Relaxed structures: RhPt2Zn4

The amount of Al in RhPt2Zn4 was varied, by putting it in place of one Zn atom in cells of 28, 14 and 7 atoms. In each cell the atoms and the lattice relaxed.

RhPt2Zn4 (I4/mmm), relaxed in r2SCAN (our DFT code):
{"group": "I4/mmm", "cell": {"a": 5.809, "c": 6.318}, "sites": [["Pt", "4c", 0, 0.5, 0], ["Rh", "2a", 0, 0, 0], ["Zn", "8f", 0.25, 0.25, 0.25]]}

RhPt2Zn4 (I4/mmm), relaxed in PBEsol (our DFT code):
{"group": "I4/mmm", "cell": {"a": 5.755, "c": 6.354}, "sites": [["Pt", "4c", 0, 0.5, 0], ["Rh", "2a", 0, 0, 0], ["Zn", "8f", 0.25, 0.25, 0.25]]}

RhPt2Zn4 (I4/mmm), relaxed in vdW-DF3-opt1 (Quantum ESPRESSO):
{"group": "I4/mmm", "cell": {"a": 5.754, "c": 6.395}, "sites": [["Pt", "4c", 0, 0.5, 0], ["Rh", "2a", 0, 0, 0], ["Zn", "8f", 0.25, 0.25, 0.25]]}

RhPt2Zn4 (I4/mmm), relaxed in HISS (our DFT code) (doubtful: it relaxed to a cell whose proportions differ from the given one's by over 8%):
{"group": "I4/mmm", "cell": {"a": 6.038, "c": 5.838}, "sites": [["Pt", "4c", 0, 0.5, 0], ["Rh", "2a", 0, 0, 0], ["Zn", "8f", 0.25, 0.25, 0.25]]}

RhPt2Zn4 (I4/mmm), relaxed in HSE06 (our DFT code) (doubtful: it relaxed to a cell whose proportions differ from the given one's by over 8%):
{"group": "I4/mmm", "cell": {"a": 6.052, "c": 5.875}, "sites": [["Pt", "4c", 0, 0.5, 0], ["Rh", "2a", 0, 0, 0], ["Zn", "8f", 0.25, 0.25, 0.25]]}

Al substituting for Zn in RhPt2Zn4 (I4/mmm), 6.25% Al, relaxed in r2SCAN (our DFT code):
{"group": "C2/m", "cell": {"a": 15.073, "b": 8.207, "c": 8.202, "beta": 122.8}, "sites": [["Al", "2b", 0, 0.5, 0], ["Pt", "8j", 0.1231, 0.2526, 0.1246], ["Pt", "8j", 0.126, 0.2503, 0.627], ["Rh", "4i", 0.1227, 0.5, 0.8758], ["Rh", "4i", 0.1252, 0, 0.3744], ["Zn", "2a", 0, 0, 0], ["Zn", "2c", 0, 0, 0.5], ["Zn", "2d", 0, 0.5, 0.5], ["Zn", "4e", 0.25, 0.25, 0], ["Zn", "4f", 0.25, 0.25, 0.5], ["Zn", "4i", 0.2494, 0, 0.7493], ["Zn", "4i", 0.2499, 0, 0.2494], ["Zn", "8j", 0.0002, 0.2485, 0.2528]]}

Al substituting for Zn in RhPt2Zn4 (I4/mmm), 6.25% Al, relaxed in PBEsol (our DFT code):
{"group": "C2/m", "cell": {"a": 15.061, "b": 8.152, "c": 8.142, "beta": 122.58}, "sites": [["Al", "2b", 0, 0.5, 0], ["Pt", "8j", 0.1233, 0.2522, 0.1246], ["Pt", "8j", 0.1259, 0.2502, 0.6266], ["Rh", "4i", 0.1229, 0.5, 0.8755], ["Rh", "4i", 0.1253, 0, 0.3745], ["Zn", "2a", 0, 0, 0], ["Zn", "2c", 0, 0, 0.5], ["Zn", "2d", 0, 0.5, 0.5], ["Zn", "4e", 0.25, 0.25, 0], ["Zn", "4f", 0.25, 0.25, 0.5], ["Zn", "4i", 0.2495, 0, 0.7495], ["Zn", "4i", 0.2499, 0.5, 0.7502], ["Zn", "8j", 0.0001, 0.2479, 0.7476]]}

Al substituting for Zn in RhPt2Zn4 (I4/mmm), 6.25% Al, relaxed in HISS (our DFT code):
{"group": "C2/m", "cell": {"a": 14.837, "b": 8.323, "c": 8.336, "beta": 123.91}, "sites": [["Al", "2c", 0, 0, 0.5], ["Pt", "8j", 0.1227, 0.2463, 0.6238], ["Pt", "8j", 0.1261, 0.2493, 0.1272], ["Rh", "4i", 0.1221, 0, 0.3767], ["Rh", "4i", 0.1252, 0.5, 0.8741], ["Zn", "2a", 0, 0, 0], ["Zn", "2b", 0, 0.5, 0], ["Zn", "2d", 0, 0.5, 0.5], ["Zn", "4e", 0.25, 0.25, 0], ["Zn", "4f", 0.25, 0.25, 0.5], ["Zn", "4i", 0.2487, 0.5, 0.2485], ["Zn", "4i", 0.2491, 0.5, 0.7473], ["Zn", "8j", 0.0002, 0.252, 0.753]]}

Al substituting for Zn in RhPt2Zn4 (I4/mmm), 6.25% Al, relaxed in HSE06 (our DFT code):
{"group": "C2/m", "cell": {"a": 14.999, "b": 8.299, "c": 8.309, "beta": 123.36}, "sites": [["Al", "2c", 0, 0, 0.5], ["Pt", "8j", 0.1225, 0.2463, 0.6239], ["Pt", "8j", 0.1262, 0.2493, 0.1273], ["Rh", "4i", 0.1221, 0, 0.3765], ["Rh", "4i", 0.1252, 0.5, 0.8742], ["Zn", "2a", 0, 0, 0], ["Zn", "2b", 0, 0.5, 0], ["Zn", "2d", 0, 0.5, 0.5], ["Zn", "4e", 0.25, 0.25, 0], ["Zn", "4f", 0.25, 0.25, 0.5], ["Zn", "4i", 0.2489, 0.5, 0.2487], ["Zn", "4i", 0.2491, 0.5, 0.7474], ["Zn", "8j", 0.0002, 0.2519, 0.7532]]}

Al substituting for Zn in RhPt2Zn4 (I4/mmm), 12.5% Al, relaxed in r2SCAN (our DFT code):
14
Lattice="-5.7749 0.0038 0.0131 0.0038 -5.7749 0.0131 -0.0139 -0.0139 6.3988" pbc="T T T"
Pt -2.883 -5.745 0.031
Pt -5.745 -2.883 0.031
Rh -5.758 -5.758 0.053
Al -4.332 -4.332 1.619
Zn -1.444 -4.334 1.613
Zn -4.334 -1.444 1.613
Zn -1.446 -1.446 1.606
Rh -2.906 -2.906 3.185
Pt -0.005 -2.922 3.195
Pt -2.922 -0.005 3.195
Zn -4.339 -4.339 4.819
Zn -1.451 -4.341 4.812
Zn -4.341 -1.451 4.812
Zn -1.453 -1.453 4.806

Al substituting for Zn in RhPt2Zn4 (I4/mmm), 12.5% Al, relaxed in PBEsol (our DFT code):
14
Lattice="-5.7298 0.0097 0.0099 0.0097 -5.7298 0.0099 -0.0101 -0.0101 6.422" pbc="T T T"
Rh -5.709 -5.709 0.044
Pt -2.855 -5.701 0.025
Pt -5.701 -2.855 0.025
Al -4.293 -4.293 1.62
Zn -1.428 -4.297 1.615
Zn -4.297 -1.428 1.615
Zn -1.433 -1.433 1.61
Rh -2.876 -2.876 3.196
Pt -0.001 -2.894 3.206
Pt -2.894 -0.001 3.206
Zn -4.298 -4.298 4.831
Zn -1.433 -4.302 4.826
Zn -4.302 -1.433 4.826
Zn -1.438 -1.438 4.821

Al substituting for Zn in RhPt2Zn4 (I4/mmm), 12.5% Al, relaxed in HISS (our DFT code):
14
Lattice="-5.8562 -0.0101 0.0219 -0.0101 -5.8562 0.0219 -0.0242 -0.0242 6.2246" pbc="T T T"
Pt -2.943 -5.831 0.048
Pt -5.831 -2.943 0.048
Rh -5.846 -5.846 0.076
Al -4.406 -4.406 1.589
Zn -1.478 -4.401 1.578
Zn -4.401 -1.478 1.578
Zn -1.473 -1.473 1.567
Pt -2.98 -5.869 3.13
Pt -5.869 -2.98 3.13
Rh -2.966 -2.966 3.102
Zn -4.418 -4.418 4.701
Zn -1.49 -4.413 4.69
Zn -4.413 -1.49 4.69
Zn -1.485 -1.485 4.679

Al substituting for Zn in RhPt2Zn4 (I4/mmm), 12.5% Al, relaxed in HSE06 (our DFT code):
14
Lattice="-5.8345 -0.0077 0.0217 -0.0077 -5.8345 0.0217 -0.0237 -0.0237 6.3413" pbc="T T T"
Pt -2.928 -5.806 0.049
Pt -5.806 -2.928 0.049
Rh -5.822 -5.822 0.077
Al -4.388 -4.388 1.618
Zn -1.47 -4.384 1.607
Zn -4.384 -1.47 1.607
Zn -1.466 -1.466 1.596
Pt -2.969 -5.847 3.187
Pt -5.847 -2.969 3.187
Rh -2.953 -2.953 3.159
Zn -4.399 -4.399 4.789
Zn -1.482 -4.396 4.778
Zn -4.396 -1.482 4.778
Zn -1.478 -1.478 4.767

Al substituting for Zn in RhPt2Zn4 (I4/mmm), 25% Al, relaxed in r2SCAN (our DFT code):
7
Lattice="-2.8778 2.8357 3.2636 2.8357 -2.8778 3.2636 2.8873 2.8873 -3.3027" pbc="T T T"
Zn 1.444 1.444 -1.651
Rh 0 0 0
Pt 2.861 0.005 -0.02
Pt 0.005 2.861 -0.02
Zn 1.418 -1.439 1.632
Zn -1.439 1.418 1.632
Al 1.423 1.423 1.612

Al substituting for Zn in RhPt2Zn4 (I4/mmm), 25% Al, relaxed in PBEsol (our DFT code):
7
Lattice="-2.8614 2.8256 3.264 2.8256 -2.8614 3.264 2.8636 2.8636 -3.2979" pbc="T T T"
Zn 1.432 1.432 -1.649
Rh 0 0 0
Pt 2.845 0.001 -0.017
Pt 0.001 2.845 -0.017
Zn 1.413 -1.431 1.632
Zn -1.431 1.413 1.632
Al 1.414 1.414 1.615

Al substituting for Zn in RhPt2Zn4 (I4/mmm), 25% Al, relaxed in vdW-DF3-opt1 (Quantum ESPRESSO):
7
Lattice="-2.8642 2.8254 3.278 2.8254 -2.8642 3.278 2.8696 2.8696 -3.3146" pbc="T T T"
Zn 1.435 1.435 -1.657
Rh 0 0 0
Pt 2.847 0.003 -0.018
Pt 0.003 2.847 -0.018
Zn 1.413 -1.432 1.639
Zn -1.432 1.413 1.639
Al 1.415 1.415 1.621

Al substituting for Zn in RhPt2Zn4 (I4/mmm), 25% Al, relaxed in HISS (our DFT code):
7
Lattice="-2.8978 2.8454 3.2174 2.8454 -2.8978 3.2174 2.9153 2.9153 -3.2646" pbc="T T T"
Zn 1.458 1.458 -1.632
Rh 0 0 0
Pt 2.88 0.009 -0.024
Pt 0.009 2.88 -0.024
Zn 1.423 -1.449 1.609
Zn -1.449 1.423 1.609
Al 1.431 1.431 1.585

Al substituting for Zn in RhPt2Zn4 (I4/mmm), 25% Al, relaxed in HSE06 (our DFT code):
7
Lattice="-2.8975 2.843 3.2531 2.843 -2.8975 3.2531 2.916 2.916 -3.3027" pbc="T T T"
Zn 1.458 1.458 -1.651
Rh 0 0 0
Pt 2.879 0.009 -0.025
Pt 0.009 2.879 -0.025
Zn 1.421 -1.449 1.627
Zn -1.449 1.421 1.627
Al 1.431 1.431 1.602
